Relaxed structures: InGa2Se2S

In a sheet of InGa2Se2S, a fraction x of the Ga atoms was replaced by Al. Every composition used one cell of 12 atoms with 4 of these sites, and the atoms and the in-plane lattice relaxed.

A sheet of InGa2Se2S, relaxed in r2SCAN (VASP):
12
Lattice="10.0589 -0.0026 0 -0.7158 3.7293 0 0 0 18.2077" pbc="T T F"
Se 8.735 1.677 6.53
S 4.874 2.869 6.522
Se 2.186 0.42 6.675
In 6.398 1.228 7.669
Ga 0.015 0.003 7.763
Ga 2.937 2.497 7.774
Ga 0.058 0.011 10.216
Ga 2.879 2.486 10.237
In 6.428 1.234 10.427
S 2.16 0.415 11.152
Se 8.815 1.692 11.476
Se 4.822 2.859 11.71

A sheet of InGa2Se2S, relaxed in PBEsol (GPAW):
12
Lattice="9.9931 -0.0038 0 -0.7116 3.7073 0 0 0 18.2077" pbc="T T F"
Se 8.669 1.664 6.508
S 4.86 2.855 6.506
Se 2.172 0.417 6.647
In 6.358 1.22 7.673
Ga 0.01 0.002 7.764
Ga 2.919 2.482 7.779
Ga 0.043 0.008 10.217
Ga 2.867 2.472 10.239
In 6.385 1.226 10.41
S 2.145 0.412 11.19
Se 8.739 1.677 11.5
Se 4.809 2.845 11.717

A sheet of In2AlGa3Se4S2, relaxed in r2SCAN (VASP):
12
Lattice="10.0544 -0.0033 0 -0.7157 3.7289 0 0 0 18.2754" pbc="T T F"
Se 8.754 1.68 6.539
S 4.868 2.868 6.525
Se 2.169 0.416 6.696
In 6.419 1.232 7.635
Ga 2.926 2.495 7.765
Ga 9.335 3.725 7.84
Ga 2.887 2.487 10.229
Al 0.075 0.014 10.346
In 6.407 1.23 10.397
S 2.165 0.416 11.173
Se 8.791 1.687 11.514
Se 4.825 2.859 11.708

A sheet of In2AlGa3Se4S2, relaxed in PBEsol (GPAW):
12
Lattice="9.9783 -0.0056 0 -0.7112 3.7052 0 0 0 18.2754" pbc="T T F"
Se 8.679 1.666 6.512
S 4.847 2.851 6.511
Se 2.147 0.412 6.663
In 6.373 1.223 7.645
Ga 2.9 2.478 7.768
Ga 9.254 3.697 7.835
Ga 2.868 2.471 10.23
Al 0.064 0.012 10.346
In 6.369 1.222 10.383
S 2.146 0.412 11.213
Se 8.712 1.672 11.547
Se 4.807 2.844 11.713

A sheet of InAlGaSe2S, relaxed in r2SCAN (VASP):
12
Lattice="10.0483 -0.0008 0 -0.7144 3.7219 0 0 0 18.301" pbc="T T F"
Se 8.712 1.672 6.532
S 4.857 2.862 6.556
Se 2.216 0.425 6.694
Al 0.051 0.01 7.656
In 6.366 1.222 7.699
Ga 2.938 2.494 7.887
Ga 0.018 0.004 10.169
Al 2.863 2.479 10.405
In 6.438 1.236 10.46
S 2.147 0.412 11.187
Se 8.813 1.692 11.502
Se 4.836 2.858 11.765

A sheet of InAlGaSe2S, relaxed in PBEsol (GPAW):
12
Lattice="9.9666 -0.0025 0 -0.7092 3.6949 0 0 0 18.301" pbc="T T F"
Se 8.63 1.657 6.502
S 4.834 2.843 6.542
Se 2.201 0.422 6.657
Al 0.045 0.009 7.658
In 6.321 1.213 7.708
Ga 2.911 2.474 7.884
Ga 0.009 0.002 10.174
In 6.381 1.225 10.446
Al 2.845 2.462 10.405
S 2.127 0.408 11.23
Se 8.727 1.675 11.526
Se 4.813 2.839 11.781

A sheet of In2Al3GaSe4S2, relaxed in r2SCAN (VASP):
12
Lattice="10.0364 -0.002 0 -0.714 3.7198 0 0 0 18.3265" pbc="T T F"
Se 8.689 1.668 6.566
S 4.872 2.864 6.559
Se 2.196 0.421 6.669
Al 0.04 0.008 7.695
In 6.355 1.22 7.764
Al 2.946 2.494 7.769
Ga 0.05 0.01 10.206
Al 2.855 2.476 10.368
In 6.421 1.232 10.526
S 2.154 0.413 11.219
Se 8.81 1.691 11.521
Se 4.809 2.851 11.797

A sheet of In2Al3GaSe4S2, relaxed in PBEsol (GPAW):
12
Lattice="9.9452 -0.0041 0 -0.7083 3.6901 0 0 0 18.3265" pbc="T T F"
Se 8.598 1.65 6.536
S 4.838 2.842 6.543
Se 2.18 0.418 6.63
Al 0.037 0.007 7.698
In 6.298 1.209 7.768
Al 2.918 2.473 7.775
Ga 0.041 0.008 10.212
Al 2.834 2.457 10.37
In 6.358 1.22 10.507
S 2.137 0.41 11.265
Se 8.715 1.673 11.547
Se 4.78 2.831 11.81

A sheet of In2Al3GaSe4S2, relaxed in PBE (CP2K):
12
Lattice="10.1191 -0.0026 0 -0.7201 3.7517 0 0 0 18.3265" pbc="T T F"
Se 8.771 1.684 6.523
S 4.906 2.887 6.532
Se 2.224 0.427 6.631
Al 0.049 0.009 7.681
In 6.413 1.231 7.756
Al 2.974 2.516 7.766
Ga 0.036 0.007 10.212
Al 2.88 2.498 10.368
In 6.468 1.242 10.547
S 2.174 0.417 11.237
Se 8.881 1.705 11.568
Se 4.832 2.872 11.839

A sheet of InAl2Se2S, relaxed in r2SCAN (VASP):
12
Lattice="10.0248 -0.0036 0 -0.7138 3.7186 0 0 0 18.352" pbc="T T F"
Se 8.699 1.67 6.548
S 4.863 2.861 6.561
Se 2.182 0.419 6.679
Al 0.021 0.004 7.748
In 6.381 1.225 7.723
Al 2.931 2.49 7.759
Al 0.063 0.012 10.343
Al 2.855 2.476 10.36
In 6.401 1.229 10.485
S 2.154 0.413 11.245
Se 8.776 1.684 11.57
Se 4.809 2.851 11.786

A sheet of InAl2Se2S, relaxed in PBEsol (GPAW):
12
Lattice="9.9263 -0.0056 0 -0.7075 3.686 0 0 0 18.352" pbc="T T F"
Se 8.605 1.652 6.522
S 4.824 2.837 6.545
Se 2.161 0.415 6.636
In 6.319 1.213 7.73
Al 0.021 0.004 7.753
Al 2.898 2.467 7.763
Al 0.057 0.011 10.343
Al 2.828 2.454 10.36
In 6.34 1.217 10.469
S 2.133 0.409 11.291
Se 8.678 1.666 11.599
Se 4.775 2.827 11.797

A sheet of InAl2Se2S, relaxed in PBE (CP2K):
12
Lattice="10.0973 -0.0034 0 -0.7188 3.745 0 0 0 18.352" pbc="T T F"
Se 8.769 1.683 6.514
S 4.884 2.879 6.53
Se 2.199 0.422 6.639
Al 0.027 0.005 7.746
In 6.425 1.233 7.713
Al 2.948 2.507 7.755
Al 0.067 0.013 10.345
Al 2.878 2.494 10.359
In 6.448 1.238 10.503
S 2.17 0.416 11.267
Se 8.852 1.699 11.607
Se 4.829 2.868 11.828
